Relaxed structures: HfTi3N4

In HfTi3N4, every Ti atom was replaced by V, Zr, Mo or W. Each began in the structure of HfTi3N4, and the atoms and the lattice relaxed within its symmetry.

HfTi3N4 (Cmmm), relaxed in PBE (VASP):
{"group": "Cmmm", "cell": {"a": 6.116, "b": 8.667, "c": 3.071}, "sites": [["Hf", "2a", 0, 0, 0], ["N", "4h", 0.2434, 0.5, 0.5], ["N", "4i", 0, 0.2534, 0], ["Ti", "2b", 0, 0.5, 0], ["Ti", "4f", 0.25, 0.25, 0.5]]}

HfV3N4 (Cmmm), spin-polarized, unstable to distortion according to a learned potential, relaxed in PBE (VASP) (doubtful):
{"group": "Cmmm", "cell": {"a": 5.98, "b": 8.546, "c": 3.019}, "sites": [["Hf", "2a", 0, 0, 0], ["N", "4h", 0.2394, 0.5, 0.5], ["N", "4i", 0, 0.2553, 0], ["V", "2b", 0, 0.5, 0], ["V", "4f", 0.25, 0.25, 0.5]]}

HfW3N4 (Cmmm), unstable to distortion according to a learned potential, relaxed in PBE (VASP):
{"group": "Cmmm", "cell": {"a": 5.686, "b": 8.668, "c": 3.444}, "sites": [["Hf", "2a", 0, 0, 0], ["N", "4h", 0.2392, 0.5, 0.5], ["N", "4i", 0, 0.2531, 0], ["W", "2b", 0, 0.5, 0], ["W", "4f", 0.25, 0.25, 0.5]]}

HfV3N4 (Cmmm), held on the lattice of HfTi3N4, spin-polarized, relaxed in PBE (VASP) (doubtful):
{"group": "Cmmm", "cell": {"a": 6.116, "b": 8.667, "c": 3.071}, "sites": [["Hf", "2a", 0, 0, 0], ["N", "4h", 0.2416, 0.5, 0.5], ["N", "4i", 0, 0.2542, 0], ["V", "2b", 0, 0.5, 0], ["V", "4f", 0.25, 0.25, 0.5]]}
